Relaxed structures: TaMoS3Te

In TaMoS3Te, one Mo atom in 4 was replaced by In, Sb or W. All runs used one cell of 24 atoms, in which the atoms and the lattice relaxed.

TaMoS3Te (P2/m), relaxed in r2SCAN+D3(BJ):
{"group": "P2/m", "cell": {"a": 5.794, "b": 3.217, "c": 13.066, "beta": 94.16}, "sites": [["Mo", "2m", 0.358, 0, 0.2331], ["S", "2m", 0.3245, 0, 0.8836], ["S", "2n", 0.1825, 0.5, 0.1127], ["S", "2n", 0.2146, 0.5, 0.3484], ["Ta", "2n", 0.1263, 0.5, 0.7713], ["Te", "2m", 0.2882, 0, 0.6101]]}

TaMoS3Te (P2/m), relaxed in rVV10:
{"group": "P2/m", "cell": {"a": 5.873, "b": 3.271, "c": 13.163, "beta": 94.34}, "sites": [["Mo", "2m", 0.3574, 0, 0.2333], ["S", "2m", 0.3257, 0, 0.8842], ["S", "2n", 0.1813, 0.5, 0.1119], ["S", "2n", 0.2149, 0.5, 0.3494], ["Ta", "2n", 0.1268, 0.5, 0.7714], ["Te", "2m", 0.2866, 0, 0.6086]]}

TaMoS3Te (P2/m), relaxed in HSE06+D3(BJ):
{"group": "P2/m", "cell": {"a": 5.673, "b": 3.14, "c": 12.607, "beta": 94.16}, "sites": [["Mo", "2m", 0.3593, 0, 0.2337], ["S", "2m", 0.327, 0, 0.8897], ["S", "2n", 0.1824, 0.5, 0.1091], ["S", "2n", 0.2147, 0.5, 0.3534], ["Ta", "2n", 0.129, 0.5, 0.7709], ["Te", "2m", 0.2886, 0, 0.6026]]}

In substituting for Mo in TaMoS3Te (P2/m), 1 in 4, relaxed in r2SCAN+D3(BJ):
24
Lattice="0 -6.8188 0 5.8175 -3.4094 0.107 0.2971 3.4094 12.8922" pbc="T T T"
S 4.709 -8.504 1.579
S 1.869 -6.819 1.6
S 4.709 -5.134 1.579
S 1.85 -3.409 1.625
Ta 0.814 -5.143 2.993
Ta 0.814 -1.676 2.993
Mo 3.772 -6.819 3.097
Mo 3.812 -3.409 3.074
S 4.68 -5.115 4.579
S 4.68 -1.704 4.579
Te 1.82 -3.409 4.952
Te 1.795 0 5.004
Te 4.64 -6.819 7.77
Te 4.314 -3.409 8.052
S 1.474 -5.032 8.367
S 1.474 -1.787 8.367
Mo 2.272 -3.409 9.885
Ta 5.348 -5.21 9.992
Ta 5.348 -1.608 9.992
In 2.187 0 10.054
S 4.26 -3.409 11.354
S 4.219 0 11.432
S 1.257 -1.883 11.535
S 1.257 1.883 11.535

In substituting for Mo in TaMoS3Te (P2/m), 1 in 4, relaxed in rVV10:
24
Lattice="0 -6.9266 0 5.8944 -3.4633 0.1059 0.2971 3.4633 12.9697" pbc="T T T"
S 4.769 -8.644 1.568
S 1.889 -6.927 1.609
S 4.769 -5.209 1.568
S 1.871 -3.463 1.612
Ta 0.818 -5.211 3.006
Ta 0.818 -1.716 3.006
Mo 3.834 -6.927 3.115
Mo 3.856 -3.463 3.089
S 4.744 -5.191 4.616
S 4.744 -1.736 4.616
Te 1.842 -3.463 5.012
Te 1.822 0 5.052
Te 4.704 -6.927 7.782
Te 4.381 -3.463 8.069
S 1.493 -5.104 8.405
S 1.493 -1.823 8.405
Mo 2.309 -3.463 9.942
Ta 5.418 -5.29 10.055
Ta 5.418 -1.637 10.055
In 2.185 0 10.135
S 4.321 -3.463 11.433
S 4.268 0 11.503
S 1.266 -1.936 11.628
S 1.266 1.936 11.628

In substituting for Mo in TaMoS3Te (P2/m), 1 in 4, relaxed in r2SCAN+rVV10:
24
Lattice="0 -6.8267 0 5.8232 -3.4134 0.1079 0.2983 3.4134 12.9546" pbc="T T T"
S 4.716 -8.513 1.593
S 1.872 -6.827 1.613
S 4.716 -5.14 1.593
S 1.854 -3.413 1.641
Ta 0.818 -5.15 3.009
Ta 0.818 -1.677 3.009
Mo 3.776 -6.827 3.113
Mo 3.82 -3.413 3.091
S 4.687 -5.122 4.597
S 4.687 -1.705 4.597
Te 1.824 -3.413 4.97
Te 1.798 0 5.023
Te 4.644 -6.827 7.814
Te 4.317 -3.413 8.099
S 1.473 -5.036 8.412
S 1.473 -1.791 8.412
Mo 2.273 -3.413 9.933
Ta 5.353 -5.217 10.041
Ta 5.353 -1.61 10.041
In 2.187 0 10.096
S 4.263 -3.413 11.403
S 4.22 0 11.48
S 1.258 -1.885 11.585
S 1.258 1.885 11.585

In substituting for Mo in TaMoS3Te (P2/m), 1 in 4, relaxed in HSE06+D3(BJ):
24
Lattice="0 -6.6986 0 5.6943 -3.3493 0.1137 0.3145 3.3493 12.4061" pbc="T T T"
S 4.636 -8.335 1.5
S 1.866 -6.699 1.457
S 4.636 -5.062 1.5
S 1.846 -3.349 1.519
Ta 0.848 -5.08 2.904
Ta 0.848 -1.619 2.904
Mo 3.684 -6.699 3.007
Mo 3.77 -3.349 2.981
S 4.598 -5.032 4.485
S 4.598 -1.667 4.485
Te 1.818 -3.349 4.844
Te 1.768 0 4.938
Te 4.537 -6.699 7.394
Te 4.214 -3.349 7.665
S 1.43 -4.938 7.971
S 1.43 -1.761 7.971
Mo 2.23 -3.349 9.494
Ta 5.215 -5.111 9.616
Ta 5.215 -1.587 9.616
In 2.164 0 9.643
S 4.149 -3.349 10.99
S 1.238 -1.848 11.133
S 4.131 0 11.086
S 1.238 1.848 11.133

Sb substituting for Mo in TaMoS3Te (P2/m), 1 in 4, relaxed in r2SCAN+D3(BJ):
24
Lattice="0 -6.851 0 5.8619 -3.4255 0.143 0.3811 3.4255 12.811" pbc="T T T"
S 4.793 -8.549 1.598
S 1.931 -6.851 1.609
S 4.793 -5.153 1.598
S 1.92 -3.425 1.626
Ta 0.857 -5.157 2.979
Ta 0.857 -1.694 2.979
Mo 3.851 -6.851 3.1
Mo 3.88 -3.425 3.086
S 4.753 -5.14 4.589
S 4.753 -1.711 4.589
Te 1.86 -3.425 4.939
Te 1.843 0 4.975
Te 4.569 -6.851 7.852
Te 4.37 -3.425 8.036
S 1.42 -5.004 8.28
S 1.42 -1.847 8.28
Mo 2.299 -3.425 9.825
Sb 2.34 0 9.91
Ta 5.429 -5.232 9.973
Ta 5.429 -1.618 9.973
S 4.328 -3.425 11.306
S 1.392 -1.841 11.433
S 1.392 1.841 11.433
S 4.437 0 11.48

Sb substituting for Mo in TaMoS3Te (P2/m), 1 in 4, relaxed in rVV10:
24
Lattice="0 -6.9434 0 5.9512 -3.4717 0.1507 0.4014 3.4717 12.9008" pbc="T T T"
S 4.865 -8.666 1.601
S 1.957 -6.943 1.62
S 4.865 -5.22 1.601
S 1.945 -3.472 1.624
Ta 0.861 -5.219 2.998
Ta 0.861 -1.724 2.998
Mo 3.915 -6.943 3.13
Mo 3.933 -3.472 3.112
S 4.823 -5.206 4.639
S 4.823 -1.737 4.639
Te 1.884 -3.472 5.005
Te 1.868 0 5.036
Te 4.663 -6.943 7.862
Te 4.455 -3.472 8.061
S 1.453 -5.068 8.325
S 1.453 -1.876 8.325
Mo 2.354 -3.472 9.885
Ta 5.528 -5.304 10.048
Ta 5.528 -1.64 10.048
Sb 2.408 0 10.009
S 4.413 -3.472 11.393
S 1.415 -1.882 11.535
S 1.415 1.882 11.535
S 4.546 0 11.588

Sb substituting for Mo in TaMoS3Te (P2/m), 1 in 4, relaxed in r2SCAN+rVV10:
24
Lattice="0 -6.8576 0 5.8683 -3.4288 0.1436 0.3813 3.4288 12.8762" pbc="T T T"
S 4.801 -8.557 1.613
S 1.935 -6.858 1.625
S 4.801 -5.158 1.613
S 1.924 -3.429 1.643
Ta 0.86 -5.162 2.996
Ta 0.86 -1.695 2.996
Mo 3.857 -6.858 3.118
Mo 3.886 -3.429 3.104
S 4.76 -5.145 4.608
S 4.76 -1.713 4.608
Te 1.864 -3.429 4.959
Te 1.847 0 4.994
Te 4.571 -6.858 7.896
Te 4.372 -3.429 8.083
S 1.418 -5.009 8.326
S 1.418 -1.848 8.326
Mo 2.298 -3.429 9.872
Ta 5.433 -5.238 10.022
Ta 5.433 -1.619 10.022
Sb 2.341 0 9.959
S 4.33 -3.429 11.355
S 1.39 -1.843 11.484
S 4.441 0 11.531
S 1.39 1.843 11.484

Sb substituting for Mo in TaMoS3Te (P2/m), 1 in 4, relaxed in HSE06+D3(BJ):
24
Lattice="0 -6.7296 0 5.7335 -3.3648 0.1424 0.3837 3.3648 12.3068" pbc="T T T"
S 4.705 -8.381 1.512
S 1.92 -6.73 1.465
S 4.705 -5.079 1.512
S 1.905 -3.365 1.516
Ta 0.882 -5.092 2.888
Ta 0.882 -1.638 2.888
Mo 3.753 -6.73 3.007
Mo 3.825 -3.365 2.989
S 4.662 -5.057 4.49
S 4.662 -1.672 4.49
Te 1.85 -3.365 4.827
Te 1.809 0 4.903
Te 4.445 -6.73 7.447
Te 4.263 -3.365 7.612
S 1.381 -4.923 7.875
S 1.381 -1.807 7.875
Mo 2.257 -3.365 9.405
Sb 2.292 0 9.543
Ta 5.283 -5.129 9.552
Ta 5.283 -1.6 9.552
S 4.207 -3.365 10.905
S 1.355 -1.814 11.018
S 1.355 1.814 11.018
S 4.341 0 11.1

W substituting for Mo in TaMoS3Te (P2/m), 1 in 4, relaxed in r2SCAN+D3(BJ):
24
Lattice="0 -6.4325 0 5.7877 -3.2162 0.2002 0.4903 3.2162 13.0611" pbc="T T T"
S 4.791 -8.04 1.636
S 1.94 -6.432 1.585
S 4.791 -4.825 1.636
S 1.94 -3.216 1.587
Ta 0.848 -4.826 3.012
Ta 0.848 -1.607 3.012
Mo 3.835 -6.432 3.174
Mo 3.837 -3.216 3.174
S 4.723 -4.825 4.709
S 4.723 -1.607 4.709
Te 1.865 -3.216 5.148
Te 1.865 0 5.149
Te 4.408 -6.432 8.121
Te 4.421 -3.216 8.101
S 1.559 -4.826 8.553
S 1.559 -1.607 8.553
Mo 2.458 -3.216 10.088
W 2.428 0 10.093
Ta 5.426 -4.804 10.245
Ta 5.426 -1.629 10.245
S 1.488 -1.612 11.626
S 1.488 1.612 11.626
S 4.338 -3.216 11.691
S 4.33 0 11.662

W substituting for Mo in TaMoS3Te (P2/m), 1 in 4, relaxed in rVV10:
24
Lattice="0 -6.5395 0 5.8656 -3.2698 0.2101 0.5157 3.2698 13.1594" pbc="T T T"
S 4.863 -8.174 1.646
S 1.974 -6.54 1.593
S 4.863 -4.905 1.646
S 1.974 -3.27 1.594
Ta 0.866 -4.906 3.036
Ta 0.866 -1.634 3.036
Mo 3.894 -6.54 3.206
Mo 3.895 -3.27 3.207
S 4.791 -4.905 4.763
S 4.791 -1.634 4.763
Te 1.888 -3.27 5.21
Te 1.888 0 5.211
Te 4.502 -3.27 8.146
Te 4.489 -6.54 8.167
S 1.595 -4.906 8.607
S 1.595 -1.633 8.607
Mo 2.504 -3.27 10.164
W 2.474 0 10.169
Ta 5.51 -4.885 10.328
Ta 5.51 -1.655 10.328
S 1.52 -1.638 11.726
S 1.52 1.638 11.726
S 4.408 -3.27 11.791
S 4.4 0 11.764

W substituting for Mo in TaMoS3Te (P2/m), 1 in 4, relaxed in r2SCAN+rVV10:
24
Lattice="0 -6.4413 0 5.7944 -3.2206 0.1994 0.4869 3.2206 13.1243" pbc="T T T"
S 4.793 -8.051 1.65
S 1.939 -6.441 1.6
S 4.793 -4.831 1.65
S 1.939 -3.221 1.602
Ta 0.845 -4.833 3.029
Ta 0.845 -1.609 3.029
Mo 3.836 -6.441 3.191
Mo 3.838 -3.221 3.191
S 4.725 -4.832 4.727
S 4.725 -1.61 4.727
Te 1.864 -3.221 5.166
Te 1.864 0 5.168
Te 4.426 -3.221 8.144
Te 4.411 -6.441 8.166
S 1.56 -4.832 8.597
S 1.56 -1.609 8.597
Mo 2.461 -3.221 10.134
W 2.429 0 10.138
Ta 5.432 -4.81 10.291
Ta 5.432 -1.632 10.291
S 4.343 -3.221 11.739
S 1.49 -1.614 11.675
S 4.334 0 11.709
S 1.49 1.614 11.675

W substituting for Mo in TaMoS3Te (P2/m), 1 in 4, relaxed in HSE06+D3(BJ):
24
Lattice="0 -6.2808 0 5.6708 -3.1404 0.1936 0.481 3.1404 12.6088" pbc="T T T"
S 1.909 -6.281 1.449
S 4.691 -7.843 1.539
S 4.691 -4.718 1.539
S 1.909 -3.14 1.469
Ta 0.843 -4.726 2.917
Ta 0.843 -1.554 2.917
Mo 3.736 -6.281 3.074
Mo 3.761 -3.14 3.073
S 4.627 -4.716 4.61
S 4.627 -1.565 4.61
Te 1.839 -3.14 5.056
Te 1.824 0 5.075
Te 4.342 -3.14 7.711
Te 4.308 -6.281 7.75
S 1.528 -4.702 8.191
S 1.528 -1.579 8.191
Mo 2.436 -3.14 9.728
W 2.376 0 9.736
Ta 5.301 -4.673 9.88
Ta 5.301 -1.608 9.88
S 1.459 -1.588 11.266
S 4.239 0 11.328
S 1.459 1.588 11.266
S 4.244 -3.14 11.373
